Relaxed structures: Ca2AuAg

In Ca2AuAg, every Ag atom was replaced by Mg or Pd. Each began in the structure of Ca2AuAg, and the atoms and the lattice relaxed within its symmetry.

Ca2AuAg (P4/mmm), relaxed in PBEsol (VASP):
{"group": "P4/mmm", "cell": {"a": 5.076, "c": 3.628}, "sites": [["Ag", "1a", 0, 0, 0], ["Au", "1c", 0.5, 0.5, 0], ["Ca", "2e", 0, 0.5, 0.5]]}

Ca2AuAg (P4/mmm), relaxed in LDA (Quantum ESPRESSO):
{"group": "P4/mmm", "cell": {"a": 4.983, "c": 3.56}, "sites": [["Ag", "1a", 0, 0, 0], ["Au", "1c", 0.5, 0.5, 0], ["Ca", "2e", 0, 0.5, 0.5]]}

Ca2AuAg (P4/mmm), relaxed in OFR2 (VASP):
{"group": "P4/mmm", "cell": {"a": 5.079, "c": 3.632}, "sites": [["Ag", "1a", 0, 0, 0], ["Au", "1c", 0.5, 0.5, 0], ["Ca", "2e", 0, 0.5, 0.5]]}

Ca2AuAg (P4/mmm), relaxed in LAK (VASP):
{"group": "P4/mmm", "cell": {"a": 5.225, "c": 3.765}, "sites": [["Ag", "1a", 0, 0, 0], ["Au", "1c", 0.5, 0.5, 0], ["Ca", "2e", 0, 0.5, 0.5]]}

Ca2AuAg (P4/mmm), relaxed in HSE12s (VASP):
{"group": "P4/mmm", "cell": {"a": 5.221, "c": 3.728}, "sites": [["Ag", "1a", 0, 0, 0], ["Au", "1c", 0.5, 0.5, 0], ["Ca", "2e", 0, 0.5, 0.5]]}

Ca2AuAg (P4/mmm), relaxed in HSE06 (VASP):
{"group": "P4/mmm", "cell": {"a": 5.209, "c": 3.7}, "sites": [["Ag", "1a", 0, 0, 0], ["Au", "1c", 0.5, 0.5, 0], ["Ca", "2e", 0, 0.5, 0.5]]}

Ca2AuAg (P4/mmm), relaxed in BLYP (SIESTA):
{"group": "P4/mmm", "cell": {"a": 5.247, "c": 3.747}, "sites": [["Ag", "1a", 0, 0, 0], ["Au", "1c", 0.5, 0.5, 0], ["Ca", "2e", 0, 0.5, 0.5]]}

Ca2AuMg (P4/mmm), unstable to distortion according to a learned potential, relaxed in PBEsol (VASP):
{"group": "P4/mmm", "cell": {"a": 5.117, "c": 3.882}, "sites": [["Au", "1c", 0.5, 0.5, 0], ["Ca", "2e", 0, 0.5, 0.5], ["Mg", "1a", 0, 0, 0]]}

Ca2AuMg (P4/mmm), unstable to distortion according to a learned potential, relaxed in LDA (Quantum ESPRESSO):
{"group": "P4/mmm", "cell": {"a": 5.014, "c": 3.825}, "sites": [["Au", "1c", 0.5, 0.5, 0], ["Ca", "2e", 0, 0.5, 0.5], ["Mg", "1a", 0, 0, 0]]}

Ca2AuMg (P4/mmm), unstable to distortion according to a learned potential, relaxed in OFR2 (VASP):
{"group": "P4/mmm", "cell": {"a": 5.168, "c": 3.821}, "sites": [["Au", "1c", 0.5, 0.5, 0], ["Ca", "2e", 0, 0.5, 0.5], ["Mg", "1a", 0, 0, 0]]}

Ca2AuMg (P4/mmm), unstable to distortion according to a learned potential, relaxed in HSE06 (VASP):
{"group": "P4/mmm", "cell": {"a": 5.242, "c": 3.952}, "sites": [["Au", "1c", 0.5, 0.5, 0], ["Ca", "2e", 0, 0.5, 0.5], ["Mg", "1a", 0, 0, 0]]}

Ca2AuMg (P4/mmm), unstable to distortion according to a learned potential, relaxed in BLYP (SIESTA):
{"group": "P4/mmm", "cell": {"a": 5.304, "c": 3.892}, "sites": [["Au", "1c", 0.5, 0.5, 0], ["Ca", "2e", 0, 0.5, 0.5], ["Mg", "1a", 0, 0, 0]]}

Ca2AuPd (P4/mmm), relaxed in PBEsol (VASP):
{"group": "P4/mmm", "cell": {"a": 4.965, "c": 3.553}, "sites": [["Au", "1c", 0.5, 0.5, 0], ["Ca", "2e", 0, 0.5, 0.5], ["Pd", "1a", 0, 0, 0]]}

Ca2AuPd (P4/mmm), relaxed in LDA (Quantum ESPRESSO):
{"group": "P4/mmm", "cell": {"a": 4.882, "c": 3.484}, "sites": [["Au", "1c", 0.5, 0.5, 0], ["Ca", "2e", 0, 0.5, 0.5], ["Pd", "1a", 0, 0, 0]]}

Ca2AuPd (P4/mmm), relaxed in OFR2 (VASP):
{"group": "P4/mmm", "cell": {"a": 4.974, "c": 3.555}, "sites": [["Au", "1c", 0.5, 0.5, 0], ["Ca", "2e", 0, 0.5, 0.5], ["Pd", "1a", 0, 0, 0]]}

Ca2AuPd (P4/mmm), relaxed in LAK (VASP):
{"group": "P4/mmm", "cell": {"a": 5.121, "c": 3.672}, "sites": [["Au", "1c", 0.5, 0.5, 0], ["Ca", "2e", 0, 0.5, 0.5], ["Pd", "1a", 0, 0, 0]]}

Ca2AuPd (P4/mmm), relaxed in HSE12s (VASP):
{"group": "P4/mmm", "cell": {"a": 5.071, "c": 3.656}, "sites": [["Au", "1c", 0.5, 0.5, 0], ["Ca", "2e", 0, 0.5, 0.5], ["Pd", "1a", 0, 0, 0]]}

Ca2AuPd (P4/mmm), relaxed in HSE06 (VASP):
{"group": "P4/mmm", "cell": {"a": 5.06, "c": 3.65}, "sites": [["Au", "1c", 0.5, 0.5, 0], ["Ca", "2e", 0, 0.5, 0.5], ["Pd", "1a", 0, 0, 0]]}

Ca2AuPd (P4/mmm), relaxed in BLYP (SIESTA):
{"group": "P4/mmm", "cell": {"a": 5.145, "c": 3.682}, "sites": [["Au", "1c", 0.5, 0.5, 0], ["Ca", "2e", 0, 0.5, 0.5], ["Pd", "1a", 0, 0, 0]]}

Ca2AuMg (P4/mmm), held on the lattice of Ca2AuAg, relaxed in r2SCAN (VASP):
{"group": "P4/mmm", "cell": {"a": 5.133, "c": 3.671}, "sites": [["Au", "1c", 0.5, 0.5, 0], ["Ca", "2e", 0, 0.5, 0.5], ["Mg", "1a", 0, 0, 0]]}

Ca2AuMg (P4/mmm), held on the lattice of Ca2AuAg, relaxed in PBEsol (VASP):
{"group": "P4/mmm", "cell": {"a": 5.076, "c": 3.628}, "sites": [["Au", "1c", 0.5, 0.5, 0], ["Ca", "2e", 0, 0.5, 0.5], ["Mg", "1a", 0, 0, 0]]}

Ca2AuMg (P4/mmm), held on the lattice of Ca2AuAg, relaxed in LDA (Quantum ESPRESSO):
{"group": "P4/mmm", "cell": {"a": 4.984, "c": 3.559}, "sites": [["Au", "1c", 0.5, 0.5, 0], ["Ca", "2e", 0, 0.5, 0.5], ["Mg", "1a", 0, 0, 0]]}

Ca2AuMg (P4/mmm), held on the lattice of Ca2AuAg, relaxed in OFR2 (VASP):
{"group": "P4/mmm", "cell": {"a": 5.079, "c": 3.631}, "sites": [["Au", "1c", 0.5, 0.5, 0], ["Ca", "2e", 0, 0.5, 0.5], ["Mg", "1a", 0, 0, 0]]}

Ca2AuMg (P4/mmm), held on the lattice of Ca2AuAg, relaxed in HSE06 (VASP):
{"group": "P4/mmm", "cell": {"a": 5.21, "c": 3.699}, "sites": [["Au", "1c", 0.5, 0.5, 0], ["Ca", "2e", 0, 0.5, 0.5], ["Mg", "1a", 0, 0, 0]]}

Ca2AuMg (P4/mmm), held on the lattice of Ca2AuAg, relaxed in BLYP (SIESTA):
{"group": "P4/mmm", "cell": {"a": 5.247, "c": 3.746}, "sites": [["Au", "1c", 0.5, 0.5, 0], ["Ca", "2e", 0, 0.5, 0.5], ["Mg", "1a", 0, 0, 0]]}
